Relaxed structures: MnFeNi2P2

A uniaxial stress strained MnFeNi2P2 along [100]. Positive strain is tensile. Indices refer to the conventional cell of the ordered crystal (Pmn21). The atoms and the rest of the lattice relaxed, so that the only stress is the imposed one.

MnFeNi2P2 (Pmn21), spin-polarized, relaxed in PBE (VASP):
{"group": "Pmn2_1", "cell": {"a": 3.494, "b": 5.665, "c": 6.742}, "sites": [["Fe", "2a", 0, 0.2228, 0.8384], ["Mn", "2a", 0, 0.7165, 0.6658], ["Ni", "2a", 0, 0.1107, 0.4323], ["Ni", "2a", 0, 0.6134, 0.0658], ["P", "2a", 0, 0.0025, 0.121], ["P", "2a", 0, 0.5058, 0.3767]]}

MnFeNi2P2 (Pmn21), -2% uniaxial strain along [100], spin-polarized, relaxed in PBE (VASP):
{"group": "Pmn2_1", "cell": {"a": 3.424, "b": 5.727, "c": 6.776}, "sites": [["Fe", "2a", 0, 0.2203, 0.8392], ["Mn", "2a", 0, 0.7161, 0.6647], ["Ni", "2a", 0, 0.1116, 0.4319], ["Ni", "2a", 0, 0.6141, 0.0665], ["P", "2a", 0, 0.0012, 0.1228], ["P", "2a", 0, 0.5042, 0.375]]}

MnFeNi2P2 (Pmn21), -1% uniaxial strain along [100], spin-polarized, relaxed in PBE (VASP):
{"group": "Pmn2_1", "cell": {"a": 3.459, "b": 5.694, "c": 6.76}, "sites": [["Fe", "2a", 0, 0.2216, 0.8387], ["Mn", "2a", 0, 0.7162, 0.6653], ["Ni", "2a", 0, 0.1111, 0.4321], ["Ni", "2a", 0, 0.6138, 0.0661], ["P", "2a", 0, 0.002, 0.1219], ["P", "2a", 0, 0.5051, 0.3759]]}

MnFeNi2P2 (Pmn21), +1% uniaxial strain along [100], spin-polarized, relaxed in PBE (VASP):
{"group": "Pmn2_1", "cell": {"a": 3.528, "b": 5.64, "c": 6.725}, "sites": [["Fe", "2a", 0, 0.2239, 0.8382], ["Mn", "2a", 0, 0.7168, 0.6662], ["Ni", "2a", 0, 0.1103, 0.4325], ["Ni", "2a", 0, 0.613, 0.0655], ["P", "2a", 0, 0.003, 0.1202], ["P", "2a", 0, 0.5062, 0.3773]]}

MnFeNi2P2 (Pmn21), +2% uniaxial strain along [100], spin-polarized, relaxed in PBE (VASP):
{"group": "Pmn2_1", "cell": {"a": 3.563, "b": 5.613, "c": 6.71}, "sites": [["Fe", "2a", 0, 0.2249, 0.8378], ["Mn", "2a", 0, 0.7173, 0.6668], ["Ni", "2a", 0, 0.11, 0.4328], ["Ni", "2a", 0, 0.6126, 0.0652], ["P", "2a", 0, 0.0036, 0.1194], ["P", "2a", 0, 0.507, 0.3781]]}

MnFeNi2P2 (Pmn21), +2% uniaxial strain along [100], other dimensions held, spin-polarized, relaxed in PBE (VASP):
{"group": "Pmn2_1", "cell": {"a": 3.563, "b": 5.666, "c": 6.742}, "sites": [["Fe", "2a", 0, 0.2245, 0.8394], ["Mn", "2a", 0, 0.7169, 0.6656], ["Ni", "2a", 0, 0.1108, 0.4319], ["Ni", "2a", 0, 0.6134, 0.0659], ["P", "2a", 0, 0.0027, 0.1193], ["P", "2a", 0, 0.5062, 0.3779]]}
